Crystal record: Tl2NiSi2O6 (Fdd2)

The starting structure is that of Na2ZnSi2O6 (Fdd2), with Zn replaced by Ni, and Na replaced by Tl.

VASP relaxed the atoms and the lattice in PBE+U, with PBE PAW potentials (O, Si, Ni_pv, Tl_d), a 520 eV cutoff, Gaussian smearing of 0.05 eV, U = 6.2 eV on Ni d and 4×4×4 k-points along the computed cell's own vectors. r2SCAN was run once at that geometry, with no U, from the same starting spins. The spins are collinear and spin–orbit coupling is left out, so no moment has an orbital part. An atom's moment is the part within a sphere round it, so the atoms' moments needn't add up to the cell's. In a test, such moments on V to Ni lay typically 0.2 to 0.4 μB from measured ordered moments. In a test, a search of spin orders like the one below ended with antiparallel spins for three in four known antiferromagnets, and with parallel ones for seven in eight ferromagnets.

Computing times, on virtual CPUs of a shared Intel Xeon server
Method | k-points | Work | Runs | Total CPU time
PBE+U (VASP) | 4×4×4 | 1 cell of 22 atoms, relaxed | 3 | 1.7 h
r2SCAN (VASP) | 4×4×4 | 1 cell of 22 atoms, fixed geometry | 1 | 57 min
A total includes any relaxation, mostly from another method's geometry, and further runs for band edges, spin states, other properties or references, whose cells and meshes can differ.

The PBE+U formation energy is against the pure elements, each relaxed by the same method but with no U on Ni. It includes the fitted corrections of Wang et al. (2021) that the Materials Project uses: −0.687 eV for each O and −2.541 eV for each Ni. In a test on known compounds, such values lay typically 0.05 eV per atom from measured enthalpies, and over 0.18 in one case of ten. It doesn't show whether the crystal is stable against other compounds.

Net spin moment of the 22-atom cell: PBE+U gives 4.00 μB, r2SCAN gives 4.00 μB
Formation energy: PBE+U gives −2.225 eV/atom
Volume: PBE+U gives 16.07 Å³ per atom

In PBE+U the state given has parallel spins, and a gap at the computed k-points. Its spins started with sizes of 3 μB on Ni. The crystal was first relaxed from a start with parallel spins, and one other pattern of signs was then tried at that geometry. The first state is the one given. The other had antiparallel spins that cancel, and lay within 1 meV per atom of Ni of it, above or below. So small a difference leaves the true order open. The relaxation kept the symmetry of the atoms and their starting spins. Any distortions of under 0.02 Å were then averaged out.

The crystal is orthorhombic (Fdd2). Its 22-atom cell in POSCAR format:
Tl2NiSi2O6
1.0
-3.9265 0 -3.766
3.9265 0 -3.766
-3.9265 -11.9541 0
O Si Ni Tl
12 4 2 4
Direct
0.0319 0.6918 0.0725
0.6918 0.0319 0.9275
0.3693 0.8544 0.5725
0.8544 0.3693 0.4275
0.1062 0.071 0.2405
0.071 0.1062 0.7595
0.5806 0.0966 0.7405
0.0966 0.5806 0.2595
0.4894 0.7517 0.1272
0.7517 0.4894 0.8728
0.3666 0.3744 0.3728
0.3744 0.3666 0.6272
0.1852 0.7744 0.1713
0.7744 0.1852 0.8287
0.3531 0.1065 0.6713
0.1065 0.3531 0.3287
0.7723 0.7723 0
0.5223 0.5223 0.5
0.6942 0.3361 0.1398
0.3361 0.6942 0.8602
0.9462 0.584 0.6398
0.584 0.9462 0.3602

Spin moments in μB, in the same order of atoms:
PBE+U: 0.02 0.02 0.02 0.02 0.00 0.00 0.00 0.00 0.04 0.04 0.04 0.04 0.01 0.01 0.01 0.01 1.80 1.80 0.00 0.00 0.00 0.00
r2SCAN: 0.03 0.03 0.03 0.03 0.00 0.00 0.00 0.00 0.06 0.06 0.06 0.06 0.01 0.01 0.01 0.01 1.69 1.69 0.00 0.00 0.00 0.00